Relaxed structures: PbTiCSn

Hydrostatic pressure was applied to PbTiCSn. The atoms and the lattice relaxed at each pressure.

PbTiCSn (P3m1), at 2 GPa, relaxed in rev-vdW-DF2 (VASP):
{"group": "P3m1", "cell": {"a": 3.398, "c": 24.965}, "sites": [["C", "1a", 0, 0, 0.1316], ["C", "1c", "2/3", "1/3", 0.0116], ["C", "1c", "2/3", "1/3", 0.7049], ["Pb", "1a", 0, 0, 0.546], ["Pb", "1a", 0, 0, 0.8751], ["Pb", "1c", "2/3", "1/3", 0.3045], ["Sn", "1a", 0, 0, 0.6694], ["Sn", "1c", "2/3", "1/3", 0.1002], ["Sn", "1c", "2/3", "1/3", 0.4262], ["Ti", "1a", 0, 0, 0.211], ["Ti", "1a", 0, 0, 0.9883], ["Ti", "1c", "2/3", "1/3", 0.7813]]}

PbTiCSn (P3m1), at 4 GPa, relaxed in rev-vdW-DF2 (VASP):
{"group": "P3m1", "cell": {"a": 3.37, "c": 24.769}, "sites": [["C", "1a", 0, 0, 0.1326], ["C", "1c", "2/3", "1/3", 0.0118], ["C", "1c", "2/3", "1/3", 0.704], ["Pb", "1a", 0, 0, 0.545], ["Pb", "1a", 0, 0, 0.8746], ["Pb", "1c", "2/3", "1/3", 0.3057], ["Sn", "1a", 0, 0, 0.668], ["Sn", "1c", "2/3", "1/3", 0.1005], ["Sn", "1c", "2/3", "1/3", 0.427], ["Ti", "1a", 0, 0, 0.2123], ["Ti", "1a", 0, 0, 0.9877], ["Ti", "1c", "2/3", "1/3", 0.7809]]}

PbTiCSn (P3m1), at 8 GPa, relaxed in rev-vdW-DF2 (VASP):
{"group": "P3m1", "cell": {"a": 3.321, "c": 24.467}, "sites": [["C", "1a", 0, 0, 0.1341], ["C", "1c", "2/3", "1/3", 0.012], ["C", "1c", "2/3", "1/3", 0.7029], ["Pb", "1a", 0, 0, 0.5437], ["Pb", "1a", 0, 0, 0.874], ["Pb", "1c", "2/3", "1/3", 0.3075], ["Sn", "1a", 0, 0, 0.666], ["Sn", "1c", "2/3", "1/3", 0.1008], ["Sn", "1c", "2/3", "1/3", 0.4279], ["Ti", "1a", 0, 0, 0.2141], ["Ti", "1a", 0, 0, 0.9867], ["Ti", "1c", "2/3", "1/3", 0.7803]]}
